Relaxed structures: LiLa2MoO6

One point defect at a time was put into LiLa2MoO6: Li vacancy; Mo vacancy. The perfect cell has 40 atoms. Its lattice was held, and the atoms relaxed.

A neutral Li vacancy in LiLa2MoO6 (P21/c), 40-atom cell, spin-polarized, relaxed in HSE06:
{"group": "P-1", "cell": {"a": 7.981, "b": 7.981, "c": 9.616, "alpha": 113.33, "beta": 113.33, "gamma": 91.86}, "sites": [["La", "2i", 0.15, 0.0885, 0.2496], ["La", "2i", 0.1622, 0.5936, 0.2424], ["La", "2i", 0.3471, 0.8912, 0.7499], ["La", "2i", 0.3582, 0.4123, 0.7556], ["Li", "1g", 0, 0.5, 0.5], ["Li", "2i", 0.2539, 0.2437, 0.002], ["Mo", "1b", 0, 0, 0.5], ["Mo", "1h", 0.5, 0.5, 0.5], ["Mo", "2i", 0.2475, 0.7488, 0.9963], ["O", "2i", 0.0274, 0.209, 0.4551], ["O", "2i", 0.0305, 0.7208, 0.0425], ["O", "2i", 0.1001, 0.5728, 0.7632], ["O", "2i", 0.171, 0.957, 0.9397], ["O", "2i", 0.185, 0.1419, 0.7298], ["O", "2i", 0.1876, 0.916, 0.4369], ["O", "2i", 0.284, 0.5728, 0.5496], ["O", "2i", 0.322, 0.3396, 0.2576], ["O", "2i", 0.3228, 0.534, 0.0475], ["O", "2i", 0.3947, 0.9184, 0.2221], ["O", "2i", 0.4665, 0.7725, 0.9508], ["O", "2i", 0.4756, 0.2976, 0.5486]]}

A neutral Li vacancy in LiLa2MoO6 (P21/c), 40-atom cell, spin-polarized, relaxed in PBEsol:
{"group": "P-1", "cell": {"a": 7.927, "b": 7.927, "c": 9.563, "alpha": 113.84, "beta": 113.84, "gamma": 91.19}, "sites": [["La", "2i", 0.0988, 0.6469, 0.2524], ["La", "2i", 0.1013, 0.1535, 0.2496], ["La", "2i", 0.3997, 0.331, 0.7424], ["La", "2i", 0.4164, 0.8501, 0.7513], ["Li", "1g", 0, 0.5, 0.5], ["Li", "2i", 0.2478, 0.2532, 0.9983], ["Mo", "1b", 0, 0, 0.5], ["Mo", "1h", 0.5, 0.5, 0.5], ["Mo", "2i", 0.2478, 0.7469, 0.9947], ["O", "2i", 0.0128, 0.3193, 0.0476], ["O", "2i", 0.0609, 0.0944, 0.742], ["O", "2i", 0.0743, 0.2586, 0.5413], ["O", "2i", 0.1618, 0.6861, 0.7551], ["O", "2i", 0.2264, 0.0117, 0.046], ["O", "2i", 0.2389, 0.5274, 0.4554], ["O", "2i", 0.254, 0.9729, 0.5539], ["O", "2i", 0.2692, 0.487, 0.9427], ["O", "2i", 0.3286, 0.8116, 0.2309], ["O", "2i", 0.4242, 0.2445, 0.454], ["O", "2i", 0.4281, 0.4187, 0.256], ["O", "2i", 0.4902, 0.1796, 0.9576]]}

A neutral Li vacancy in LiLa2MoO6 (P21/c), 40-atom cell, spin-polarized, relaxed in r2SCAN:
{"group": "P-1", "cell": {"a": 7.98, "b": 7.98, "c": 9.671, "alpha": 114.06, "beta": 114.06, "gamma": 90.63}, "sites": [["La", "2i", 0.102, 0.1515, 0.2465], ["La", "2i", 0.105, 0.6426, 0.2508], ["La", "2i", 0.4009, 0.3336, 0.7452], ["La", "2i", 0.4176, 0.8496, 0.7551], ["Li", "1g", 0, 0.5, 0.5], ["Li", "2i", 0.2466, 0.2551, 0.9981], ["Mo", "1b", 0, 0, 0.5], ["Mo", "1h", 0.5, 0.5, 0.5], ["Mo", "2i", 0.2477, 0.7464, 0.9941], ["O", "2i", 0.0121, 0.3184, 0.0452], ["O", "2i", 0.0564, 0.0929, 0.736], ["O", "2i", 0.072, 0.253, 0.5402], ["O", "2i", 0.1632, 0.685, 0.7563], ["O", "2i", 0.2258, 0.0138, 0.045], ["O", "2i", 0.2366, 0.5248, 0.4544], ["O", "2i", 0.251, 0.9715, 0.5542], ["O", "2i", 0.2673, 0.4846, 0.9411], ["O", "2i", 0.3278, 0.8142, 0.2292], ["O", "2i", 0.4265, 0.2469, 0.4534], ["O", "2i", 0.4266, 0.422, 0.2557], ["O", "2i", 0.4899, 0.1792, 0.9582]]}

A neutral Mo vacancy in LiLa2MoO6 (P21/c), 40-atom cell, spin-polarized, relaxed in HSE06:
{"group": "P-1", "cell": {"a": 7.981, "b": 7.981, "c": 9.616, "alpha": 113.33, "beta": 113.33, "gamma": 91.86}, "sites": [["La", "2i", 0.0646, 0.6297, 0.7419], ["La", "2i", 0.1087, 0.2086, 0.7675], ["La", "2i", 0.3326, 0.7948, 0.1999], ["La", "2i", 0.414, 0.3582, 0.2585], ["Li", "1a", 0, 0, 0], ["Li", "1e", 0.5, 0.5, 0], ["Li", "2i", 0.2613, 0.7771, 0.5198], ["Mo", "1d", 0.5, 0, 0], ["Mo", "2i", 0.2556, 0.2148, 0.4868], ["O", "2i", 0.058, 0.323, 0.5393], ["O", "2i", 0.0744, 0.2723, 0.0431], ["O", "2i", 0.0794, 0.0815, 0.2571], ["O", "2i", 0.1503, 0.6489, 0.2686], ["O", "2i", 0.2099, 0.027, 0.5375], ["O", "2i", 0.2448, 0.5324, 0.9399], ["O", "2i", 0.2866, 0.9772, 0.0421], ["O", "2i", 0.2936, 0.4446, 0.4582], ["O", "2i", 0.3531, 0.8165, 0.7682], ["O", "2i", 0.4247, 0.1989, 0.9499], ["O", "2i", 0.4314, 0.3702, 0.7245], ["O", "2i", 0.4509, 0.1551, 0.4351]]}

A neutral Mo vacancy in LiLa2MoO6 (P21/c), 40-atom cell, spin-polarized, relaxed in PBEsol:
{"group": "P-1", "cell": {"a": 7.927, "b": 7.927, "c": 9.563, "alpha": 113.84, "beta": 113.84, "gamma": 91.19}, "sites": [["La", "2i", 0.1343, 0.6061, 0.8022], ["La", "2i", 0.1404, 0.1115, 0.7495], ["La", "2i", 0.3248, 0.8935, 0.2545], ["La", "2i", 0.3333, 0.4374, 0.2289], ["Li", "1a", 0, 0, 0], ["Li", "1e", 0.5, 0.5, 0], ["Li", "2i", 0.2618, 0.7627, 0.5249], ["Mo", "1d", 0.5, 0, 0], ["Mo", "2i", 0.2352, 0.2763, 0.4939], ["O", "2i", 0.0184, 0.7187, 0.5615], ["O", "2i", 0.022, 0.2316, 0.9587], ["O", "2i", 0.0962, 0.6378, 0.2561], ["O", "2i", 0.1743, 0.016, 0.4645], ["O", "2i", 0.1755, 0.1797, 0.2565], ["O", "2i", 0.2442, 0.9403, 0.9637], ["O", "2i", 0.2964, 0.3596, 0.7318], ["O", "2i", 0.3058, 0.5925, 0.0613], ["O", "2i", 0.3242, 0.5174, 0.535], ["O", "2i", 0.4095, 0.9588, 0.7675], ["O", "2i", 0.4818, 0.2572, 0.0597], ["O", "2i", 0.4906, 0.223, 0.5422]]}

A neutral Mo vacancy in LiLa2MoO6 (P21/c), 40-atom cell, spin-polarized, relaxed in r2SCAN:
{"group": "P-1", "cell": {"a": 7.98, "b": 7.98, "c": 9.671, "alpha": 114.06, "beta": 114.06, "gamma": 90.63}, "sites": [["La", "2i", 0.1351, 0.6074, 0.8044], ["La", "2i", 0.1388, 0.1138, 0.7483], ["La", "2i", 0.33, 0.8946, 0.2564], ["La", "2i", 0.3353, 0.4383, 0.2292], ["Li", "1a", 0, 0, 0], ["Li", "1e", 0.5, 0.5, 0], ["Li", "2i", 0.2613, 0.7604, 0.5251], ["Mo", "1d", 0.5, 0, 0], ["Mo", "2i", 0.2335, 0.2769, 0.4929], ["O", "2i", 0.0173, 0.7186, 0.5609], ["O", "2i", 0.0195, 0.2312, 0.9573], ["O", "2i", 0.0948, 0.6378, 0.257], ["O", "2i", 0.1746, 0.1815, 0.2578], ["O", "2i", 0.1765, 0.0177, 0.4642], ["O", "2i", 0.2463, 0.9424, 0.9654], ["O", "2i", 0.2961, 0.3592, 0.7297], ["O", "2i", 0.3071, 0.592, 0.0614], ["O", "2i", 0.3224, 0.5163, 0.5359], ["O", "2i", 0.4083, 0.956, 0.7682], ["O", "2i", 0.4803, 0.2554, 0.0572], ["O", "2i", 0.4903, 0.2237, 0.5413]]}
